Relaxed structures: Ru2Al3Ga

In Ru2Al3Ga, every Ru atom was replaced by Fe or Os. Each began in the structure of Ru2Al3Ga, and the atoms and the lattice relaxed within its symmetry.

Ru2Al3Ga (C2), relaxed in r2SCAN (VASP):
{"group": "C2", "cell": {"a": 4.702, "b": 8.017, "c": 4.962, "beta": 117.99}, "sites": [["Al", "2a", 0, 0.1709, 0], ["Al", "2a", 0, 0.8294, 0], ["Al", "2b", 0, 0.5791, 0.5], ["Ga", "2b", 0, 0.9187, 0.5], ["Ru", "2a", 0, 0.5017, 0], ["Ru", "2b", 0, 0.2503, 0.5]]}

Ru2Al3Ga (C2), relaxed in AM05 (VASP):
{"group": "C2", "cell": {"a": 4.695, "b": 7.989, "c": 4.955, "beta": 118.05}, "sites": [["Al", "2a", 0, 0.171, 0], ["Al", "2a", 0, 0.8296, 0], ["Al", "2b", 0, 0.5791, 0.5], ["Ga", "2b", 0, 0.9189, 0.5], ["Ru", "2a", 0, 0.5014, 0], ["Ru", "2b", 0, 0.2501, 0.5]]}

Ru2Al3Ga (C2), relaxed in vdW-DF3-opt1 (Quantum ESPRESSO):
{"group": "C2", "cell": {"a": 4.717, "b": 8.057, "c": 4.973, "beta": 118.03}, "sites": [["Al", "2a", 0, 0.1712, 0], ["Al", "2a", 0, 0.8293, 0], ["Al", "2b", 0, 0.5788, 0.5], ["Ga", "2b", 0, 0.9192, 0.5], ["Ru", "2a", 0, 0.5015, 0], ["Ru", "2b", 0, 0.2501, 0.5]]}

Ru2Al3Ga (C2), relaxed in TPSS (VASP):
{"group": "C2", "cell": {"a": 4.72, "b": 8.032, "c": 4.978, "beta": 118.05}, "sites": [["Al", "2a", 0, 0.1707, 0], ["Al", "2a", 0, 0.8296, 0], ["Al", "2b", 0, 0.5793, 0.5], ["Ga", "2b", 0, 0.9187, 0.5], ["Ru", "2a", 0, 0.5015, 0], ["Ru", "2b", 0, 0.2502, 0.5]]}

Ru2Al3Ga (C2), relaxed in WC (SIESTA):
{"group": "C2", "cell": {"a": 4.718, "b": 8.04, "c": 4.976, "beta": 118.03}, "sites": [["Al", "2a", 0, 0.1707, 0], ["Al", "2a", 0, 0.8294, 0], ["Al", "2b", 0, 0.5793, 0.5], ["Ga", "2b", 0, 0.9188, 0.5], ["Ru", "2a", 0, 0.5016, 0], ["Ru", "2b", 0, 0.2502, 0.5]]}

Fe2Al3Ga (C2), relaxed in PBEsol (GPAW):
{"group": "C2", "cell": {"a": 4.606, "b": 7.77, "c": 4.836, "beta": 118.22}, "sites": [["Al", "2a", 0, 0.1737, 0], ["Al", "2a", 0, 0.8255, 0], ["Al", "2b", 0, 0.5762, 0.5], ["Fe", "2a", 0, 0.5011, 0], ["Fe", "2b", 0, 0.25, 0.5], ["Ga", "2b", 0, 0.9235, 0.5]]}

Fe2Al3Ga (C2), relaxed in AM05 (VASP):
{"group": "C2", "cell": {"a": 4.586, "b": 7.721, "c": 4.816, "beta": 118.2}, "sites": [["Al", "2a", 0, 0.1741, 0], ["Al", "2a", 0, 0.8263, 0], ["Al", "2b", 0, 0.5756, 0.5], ["Fe", "2a", 0, 0.5011, 0], ["Fe", "2b", 0, 0.2498, 0.5], ["Ga", "2b", 0, 0.9231, 0.5]]}

Fe2Al3Ga (C2), relaxed in TPSS (VASP):
{"group": "C2", "cell": {"a": 4.6, "b": 7.748, "c": 4.831, "beta": 118.21}, "sites": [["Al", "2a", 0, 0.1739, 0], ["Al", "2a", 0, 0.8264, 0], ["Al", "2b", 0, 0.5758, 0.5], ["Fe", "2a", 0, 0.5013, 0], ["Fe", "2b", 0, 0.25, 0.5], ["Ga", "2b", 0, 0.9226, 0.5]]}

Fe2Al3Ga (C2), relaxed in WC (SIESTA):
{"group": "C2", "cell": {"a": 4.603, "b": 7.775, "c": 4.837, "beta": 118.16}, "sites": [["Al", "2a", 0, 0.1734, 0], ["Al", "2a", 0, 0.8264, 0], ["Al", "2b", 0, 0.5764, 0.5], ["Fe", "2a", 0, 0.5012, 0], ["Fe", "2b", 0, 0.2498, 0.5], ["Ga", "2b", 0, 0.9228, 0.5]]}

Os2Al3Ga (C2), relaxed in PBEsol (GPAW):
{"group": "C2", "cell": {"a": 4.691, "b": 8.065, "c": 4.986, "beta": 117.85}, "sites": [["Al", "2a", 0, 0.1692, 0], ["Al", "2a", 0, 0.8303, 0], ["Al", "2b", 0, 0.5811, 0.5], ["Ga", "2b", 0, 0.9175, 0.5], ["Os", "2a", 0, 0.5017, 0], ["Os", "2b", 0, 0.2502, 0.5]]}

Os2Al3Ga (C2), relaxed in AM05 (VASP):
{"group": "C2", "cell": {"a": 4.68, "b": 8.035, "c": 4.975, "beta": 117.84}, "sites": [["Al", "2a", 0, 0.1693, 0], ["Al", "2a", 0, 0.8309, 0], ["Al", "2b", 0, 0.581, 0.5], ["Ga", "2b", 0, 0.9172, 0.5], ["Os", "2a", 0, 0.5016, 0], ["Os", "2b", 0, 0.2501, 0.5]]}

Os2Al3Ga (C2), relaxed in vdW-DF3-opt1 (Quantum ESPRESSO):
{"group": "C2", "cell": {"a": 4.7, "b": 8.105, "c": 4.995, "beta": 117.83}, "sites": [["Al", "2a", 0, 0.1694, 0], ["Al", "2a", 0, 0.8308, 0], ["Al", "2b", 0, 0.5808, 0.5], ["Ga", "2b", 0, 0.9173, 0.5], ["Os", "2a", 0, 0.5017, 0], ["Os", "2b", 0, 0.25, 0.5]]}

Os2Al3Ga (C2), relaxed in TPSS (VASP):
{"group": "C2", "cell": {"a": 4.702, "b": 8.075, "c": 4.997, "beta": 117.85}, "sites": [["Al", "2a", 0, 0.169, 0], ["Al", "2a", 0, 0.831, 0], ["Al", "2b", 0, 0.5812, 0.5], ["Ga", "2b", 0, 0.9169, 0.5], ["Os", "2a", 0, 0.5018, 0], ["Os", "2b", 0, 0.2502, 0.5]]}

Os2Al3Ga (C2), relaxed in WC (SIESTA):
{"group": "C2", "cell": {"a": 4.702, "b": 8.085, "c": 4.996, "beta": 117.82}, "sites": [["Al", "2a", 0, 0.169, 0], ["Al", "2a", 0, 0.8309, 0], ["Al", "2b", 0, 0.5812, 0.5], ["Ga", "2b", 0, 0.9169, 0.5], ["Os", "2a", 0, 0.5019, 0], ["Os", "2b", 0, 0.2501, 0.5]]}

Fe2Al3Ga (C2), held on the lattice of Ru2Al3Ga, relaxed in r2SCAN (VASP):
{"group": "C2", "cell": {"a": 4.702, "b": 8.017, "c": 4.962, "beta": 117.99}, "sites": [["Al", "2a", 0, 0.1736, 0], ["Al", "2a", 0, 0.8256, 0], ["Al", "2b", 0, 0.5757, 0.5], ["Fe", "2a", 0, 0.5016, 0], ["Fe", "2b", 0, 0.2501, 0.5], ["Ga", "2b", 0, 0.9233, 0.5]]}

Fe2Al3Ga (C2), held on the lattice of Ru2Al3Ga, relaxed in PBEsol (GPAW):
{"group": "C2", "cell": {"a": 4.708, "b": 8.021, "c": 4.967, "beta": 118.09}, "sites": [["Al", "2a", 0, 0.1738, 0], ["Al", "2a", 0, 0.8251, 0], ["Al", "2b", 0, 0.5759, 0.5], ["Fe", "2a", 0, 0.5012, 0], ["Fe", "2b", 0, 0.2498, 0.5], ["Ga", "2b", 0, 0.9243, 0.5]]}

Fe2Al3Ga (C2), held on the lattice of Ru2Al3Ga, relaxed in AM05 (VASP):
{"group": "C2", "cell": {"a": 4.696, "b": 7.99, "c": 4.954, "beta": 118.05}, "sites": [["Al", "2a", 0, 0.1741, 0], ["Al", "2a", 0, 0.8258, 0], ["Al", "2b", 0, 0.5754, 0.5], ["Fe", "2a", 0, 0.501, 0], ["Fe", "2b", 0, 0.2497, 0.5], ["Ga", "2b", 0, 0.924, 0.5]]}

Fe2Al3Ga (C2), held on the lattice of Ru2Al3Ga, relaxed in TPSS (VASP):
{"group": "C2", "cell": {"a": 4.72, "b": 8.032, "c": 4.978, "beta": 118.05}, "sites": [["Al", "2a", 0, 0.1737, 0], ["Al", "2a", 0, 0.8256, 0], ["Al", "2b", 0, 0.5757, 0.5], ["Fe", "2a", 0, 0.5013, 0], ["Fe", "2b", 0, 0.25, 0.5], ["Ga", "2b", 0, 0.9237, 0.5]]}

Fe2Al3Ga (C2), held on the lattice of Ru2Al3Ga, relaxed in WC (SIESTA):
{"group": "C2", "cell": {"a": 4.718, "b": 8.04, "c": 4.976, "beta": 118.02}, "sites": [["Al", "2a", 0, 0.1735, 0], ["Al", "2a", 0, 0.8257, 0], ["Al", "2b", 0, 0.5761, 0.5], ["Fe", "2a", 0, 0.5012, 0], ["Fe", "2b", 0, 0.2498, 0.5], ["Ga", "2b", 0, 0.9238, 0.5]]}
